Relaxed structures: CaAl2SiO6

In CaAl2SiO6, one Al atom in 8 (6-fold site) was replaced by Ni or Sn. All runs used one cell of 40 atoms, in which the atoms and the lattice relaxed.

Ni substituting for Al (6-fold site) in CaAl2SiO6 (Cc), 1 in 8, spin-polarized, relaxed in HSE06:
40
Lattice="-3.3665 -4.3175 -5.0795 -3.3897 4.3365 -5.0801 6.2943 4.3102 -5.087" pbc="T T T"
Ca -1.214 2.712 -12.694
Si 0.913 5.165 -12.485
O -0.003 4.419 -11.338
O -0.484 2.1 -10.391
Al -1.849 0.771 -10.066
Ca 2.933 1.615 -10.138
Al 2.955 5.114 -10.056
Si 0.184 3.488 -9.969
O -3.24 1.938 -9.777
O 1.572 6.273 -9.746
O 1.737 3.548 -9.504
O 1.39 0.222 -8.975
O -5.52 -0.053 -8.786
O -0.723 4.199 -8.793
O -1.407 0.703 -8.248
O 3.389 4.946 -8.225
Al 0.302 0.856 -7.786
O 3.627 2.219 -7.814
Ca -2.64 2.701 -7.629
Ni -2.582 -0.786 -7.489
Al 2.258 3.545 -7.51
Si -0.53 5.123 -7.42
O -4.028 -1.917 -7.227
O 0.885 2.389 -7.225
O -3.844 0.827 -6.884
O 1.019 5.069 -6.946
O 0.635 -0.204 -6.441
O -1.465 4.408 -6.267
O 2.691 3.687 -5.681
O -2.155 -0.633 -5.612
Al -0.42 -0.855 -5.244
O -1.965 2.115 -5.242
Al 4.398 3.479 -5.236
Ca 1.481 1.626 -5.071
Si -1.273 3.509 -4.881
O 0.292 3.545 -4.478
O -0.086 0.207 -3.895
O 2.232 2.189 -2.757
Al -1.193 0.816 -2.724
O -0.823 -0.184 -1.349

Ni substituting for Al (6-fold site) in CaAl2SiO6 (Cc), 1 in 8, spin-polarized, relaxed in PBEsol (doubtful):
40
Lattice="-3.3504 -4.3107 -5.0401 -3.3987 4.3395 -5.0325 6.2953 4.2854 -5.0529" pbc="T T T"
Ca -1.183 2.707 -12.604
Si 0.898 5.169 -12.379
O -0.019 4.413 -11.231
O -0.471 2.064 -10.295
Al -1.835 0.766 -9.99
Al 2.954 5.086 -9.996
Si 0.188 3.466 -9.87
O -3.25 1.918 -9.689
O 1.557 6.241 -9.655
O 1.752 3.53 -9.415
O 1.422 0.228 -8.921
O -5.552 -0.058 -8.697
O -0.745 4.164 -8.699
O 3.399 4.939 -8.16
O -1.411 0.679 -8.147
O 3.611 2.218 -7.774
Al 0.324 0.836 -7.721
Ca -2.639 2.725 -7.57
Ni -2.603 -0.722 -7.514
Al 2.254 3.532 -7.456
Si -0.526 5.131 -7.347
O -3.991 -1.898 -7.128
O 0.86 2.386 -7.134
O 1.037 5.057 -6.88
O -3.849 0.876 -6.833
O 0.697 -0.243 -6.399
O -1.465 4.413 -6.187
O -2.172 -0.633 -5.641
O 2.678 3.659 -5.619
Al -0.429 -0.88 -5.252
O -1.963 2.098 -5.209
Al 4.4 3.453 -5.207
Ca -3.334 -2.683 -5.049
Ca 1.496 1.596 -5.011
Si -1.292 3.496 -4.806
O 0.29 3.527 -4.365
O -0.083 0.203 -3.901
O 2.266 2.198 -2.762
Al -1.169 0.841 -2.712
O -0.8 -0.208 -1.356

Ni substituting for Al (6-fold site) in CaAl2SiO6 (Cc), 1 in 8, spin-polarized, relaxed in r2SCAN:
40
Lattice="-3.368 -4.3166 -5.0857 -3.3947 4.3343 -5.083 6.278 4.3041 -5.0762" pbc="T T T"
Ca -1.215 2.709 -12.693
Si 0.89 5.163 -12.485
O -0.029 4.426 -11.331
O -0.503 2.091 -10.402
Al -1.864 0.76 -10.069
Al 2.93 5.108 -10.052
Si 0.165 3.478 -9.972
O -3.259 1.927 -9.772
O 1.544 6.264 -9.728
O 1.72 3.538 -9.506
O 1.385 0.23 -8.974
O -5.53 -0.065 -8.788
O -0.74 4.18 -8.787
O -1.411 0.706 -8.254
O 3.369 4.938 -8.22
Al 0.295 0.851 -7.778
O 3.607 2.218 -7.823
Ca -2.633 2.699 -7.631
Ni -2.592 -0.778 -7.486
Al 2.241 3.54 -7.507
Si -0.541 5.122 -7.423
O -4.059 -1.918 -7.233
O 0.866 2.387 -7.212
O -3.854 0.837 -6.883
O 1.008 5.061 -6.942
O 0.633 -0.217 -6.44
O -1.482 4.417 -6.263
O 2.68 3.679 -5.675
O -2.157 -0.629 -5.61
O -1.976 2.111 -5.253
Al -0.423 -0.86 -5.24
Al 4.382 3.476 -5.218
Ca -3.345 -2.697 -5.065
Ca 1.483 1.621 -5.061
Si -1.281 3.505 -4.884
O 0.284 3.542 -4.482
O -0.086 0.21 -3.896
O 2.233 2.191 -2.766
Al -1.2 0.807 -2.724
O -0.821 -0.192 -1.35

Sn substituting for Al (6-fold site) in CaAl2SiO6 (Cc), 1 in 8, spin-polarized, relaxed in HSE06:
40
Lattice="-3.3924 -4.3557 -5.1281 -3.4115 4.4072 -5.1588 6.3672 4.3857 -5.1831" pbc="T T T"
Ca -1.277 2.775 -12.846
Si 0.919 5.29 -12.687
O -0.004 4.533 -11.539
O -0.452 2.188 -10.659
Al -1.801 0.885 -10.264
Ca 2.897 1.662 -10.227
Si 0.216 3.563 -10.186
Al 2.979 5.234 -10.142
O -3.195 2.052 -9.953
O 1.601 6.384 -9.832
O 1.752 3.644 -9.684
O 1.43 0.226 -9.069
O -0.694 4.194 -8.96
O -5.494 0.03 -8.929
O -1.314 0.91 -8.469
O 3.423 5.011 -8.33
Al 0.357 0.936 -7.903
O 3.65 2.268 -7.942
Ca -2.679 2.768 -7.738
Sn -2.568 -0.802 -7.596
Al 2.331 3.616 -7.595
Si -0.465 5.105 -7.587
O 0.994 2.436 -7.34
O -4.194 -2.013 -7.167
O 1.07 5.092 -7.059
O -3.934 0.935 -6.92
O 0.552 -0.114 -6.512
O -1.468 4.465 -6.437
O 2.76 3.762 -5.758
O -2.172 -0.619 -5.521
O -2.034 2.194 -5.316
Al 4.461 3.512 -5.287
Al -0.411 -0.795 -5.238
Ca 1.526 1.665 -5.19
Si -1.305 3.587 -5.021
O 0.279 3.605 -4.712
O -0.079 0.254 -3.875
O 2.433 2.134 -2.891
Al -1.235 0.783 -2.679
O -0.848 -0.271 -1.338

Sn substituting for Al (6-fold site) in CaAl2SiO6 (Cc), 1 in 8, spin-polarized, relaxed in PBEsol:
40
Lattice="-3.4007 -4.3433 -5.1336 -3.4223 4.385 -5.1545 6.358 4.3609 -5.1617" pbc="T T T"
Ca -1.272 2.755 -12.841
Si 0.901 5.26 -12.666
O -0.033 4.511 -11.509
O -0.476 2.14 -10.649
Al -1.834 0.852 -10.254
Ca 2.892 1.634 -10.216
Si 0.199 3.517 -10.164
Al 2.968 5.197 -10.13
O -3.229 2.02 -9.907
O 1.576 6.33 -9.803
O 1.742 3.602 -9.644
O 1.427 0.223 -9.063
O -5.529 0.006 -8.925
O -0.732 4.142 -8.936
O -1.346 0.876 -8.443
O 3.403 4.997 -8.309
Al 0.34 0.914 -7.889
O 3.634 2.261 -7.942
Ca -2.679 2.766 -7.731
Sn -2.584 -0.815 -7.602
Al 2.306 3.594 -7.593
Si -0.476 5.098 -7.588
O 0.953 2.425 -7.305
O -4.266 -1.98 -7.137
O 1.062 5.081 -7.043
O -3.928 0.931 -6.926
O 0.572 -0.149 -6.504
O -1.498 4.488 -6.422
O 2.739 3.726 -5.745
O -2.184 -0.626 -5.505
O -2.037 2.173 -5.343
Al 4.446 3.483 -5.273
Al -0.418 -0.8 -5.224
Ca 1.528 1.638 -5.19
Si -1.313 3.572 -5.021
O 0.283 3.589 -4.704
O -0.067 0.283 -3.875
O 2.46 2.155 -2.945
Al -1.245 0.791 -2.675
O -0.832 -0.281 -1.344

Sn substituting for Al (6-fold site) in CaAl2SiO6 (Cc), 1 in 8, spin-polarized, relaxed in r2SCAN:
40
Lattice="-3.3937 -4.3484 -5.1347 -3.4159 4.3949 -5.1592 6.3449 4.3699 -5.1662" pbc="T T T"
Ca -1.273 2.763 -12.846
Si 0.895 5.269 -12.678
O -0.028 4.52 -11.52
O -0.477 2.162 -10.649
Al -1.826 0.864 -10.261
Ca 2.888 1.646 -10.222
Si 0.194 3.537 -10.174
Al 2.959 5.209 -10.135
O -3.219 2.036 -9.932
O 1.577 6.354 -9.822
O 1.73 3.621 -9.664
O 1.414 0.224 -9.064
O -5.511 0.011 -8.93
O -0.72 4.163 -8.943
O -1.335 0.883 -8.457
O 3.4 4.997 -8.319
Al 0.34 0.921 -7.89
O 3.627 2.258 -7.938
Ca -2.674 2.768 -7.735
Sn -2.579 -0.812 -7.605
Al 2.306 3.601 -7.592
Si -0.476 5.101 -7.588
O 0.961 2.427 -7.323
O -4.246 -1.994 -7.158
O 1.055 5.079 -7.05
O -3.931 0.926 -6.932
O 0.554 -0.135 -6.505
O -1.488 4.486 -6.427
O 2.742 3.741 -5.75
O -2.175 -0.616 -5.518
O -2.035 2.186 -5.337
Al 4.439 3.496 -5.27
Al -0.418 -0.795 -5.227
Ca 1.527 1.649 -5.185
Si -1.314 3.581 -5.025
O 0.272 3.605 -4.711
O -0.08 0.274 -3.873
O 2.455 2.146 -2.92
Al -1.243 0.786 -2.673
O -0.843 -0.276 -1.34
